Sn4S2OSe3Te2 (Pm)

Sn4S2OSe3Te2 was modelled from Sn4S3Se3Te2 (Pm; itself made from SnS2 by substitution) by replacing 33.3% of the S by O in an ordered pattern.

r2SCAN+rVV10: meta-GGA DFT (VASP), gave the structure
rev-vdW-DF2: plane-wave DFT (VASP), relaxed for itself
LDA: plane-wave DFT (Quantum ESPRESSO), at the r2SCAN+rVV10 geometry

Computing times, on virtual CPUs of a shared Intel Xeon server
Method | k-points | One run
r2SCAN+rVV10 (VASP) | 5×8×3 | not given
rev-vdW-DF2 (VASP) | 5×8×3 | not given
LDA (Quantum ESPRESSO) | 5×8×3 | 4.4 min on 16 CPUs
r2SCAN (VASP) | 5×8×3 | not given
One run is the wall time to compute the 12-atom cell from scratch, at fixed geometry with those k-points, plus any analysis of its bands, orbitals and charges, which differs between methods.

The formation energy's elemental references include the S8 molecule. The density of states is a broadened average over interpolated bands, and can be 20% or more from the value at the Fermi level itself.

The crystal is monoclinic (Pm). Its primitive cell in POSCAR format:
Sn4S2OSe3Te2
1.0
6.4692 0 -0.0395
0 3.7782 0
-0.0745 0 12.5304
O S Se Sn Te
1 2 3 4 2
Direct
0.8479 0 0.2009
0.4986 0 0.0306
0.4929 0 0.4923
0.3434 0.5 0.2692
0.0088 0.5 0.0106
0.9839 0.5 0.479
0.3277 0.5 0.6043
0.1586 0 0.1429
0.8239 0 0.6098
0.6851 0.5 0.1389
0.1695 0 0.7591
0.6597 0.5 0.7625

Property | Method and value
Formation energy (eV/atom) | r2SCAN+rVV10 gives −0.439, rev-vdW-DF2 gives −0.388
Volume per atom (Å³) | r2SCAN+rVV10 gives 25.52, rev-vdW-DF2 gives 25.28
Density of states within 0.4 eV of E_F (states/eV per atom) | r2SCAN+rVV10 gives 0.21, rev-vdW-DF2 gives 0.31, LDA gives 0.26

It has no band gap in r2SCAN+rVV10, and the states at the Fermi level are mainly Te p and Sn s.